Relaxed structures: Rh2PdZn3

In Rh2PdZn3, a fraction x of the Pd atoms was replaced by Ni. Every composition used one cell of 12 atoms with 2 of these sites, and the atoms and the lattice relaxed.

Rh2PdZn3 (P4/mmm), relaxed in PBEsol (Quantum ESPRESSO):
{"group": "P4/mmm", "cell": {"a": 2.987, "c": 8.931}, "sites": [["Pd", "1a", 0, 0, 0], ["Rh", "2g", 0, 0, 0.334], ["Zn", "1d", 0.5, 0.5, 0.5], ["Zn", "2h", 0.5, 0.5, 0.1725]]}

Rh4NiPdZn6 (I4/mmm), relaxed in PBEsol (Quantum ESPRESSO):
{"group": "I4/mmm", "cell": {"a": 4.2, "c": 17.635}, "sites": [["Ni", "2a", 0, 0, 0], ["Pd", "2b", 0, 0, 0.5], ["Rh", "4e", 0, 0, 0.1642], ["Rh", "4e", 0, 0, 0.3342], ["Zn", "4d", 0, 0.5, 0.25], ["Zn", "8g", 0, 0.5, 0.0826]]}

Rh2NiZn3 (P4/mmm), relaxed in PBEsol (Quantum ESPRESSO):
{"group": "P4/mmm", "cell": {"a": 2.948, "c": 8.683}, "sites": [["Ni", "1a", 0, 0, 0], ["Rh", "2g", 0, 0, 0.325], ["Zn", "1d", 0.5, 0.5, 0.5], ["Zn", "2h", 0.5, 0.5, 0.1558]]}
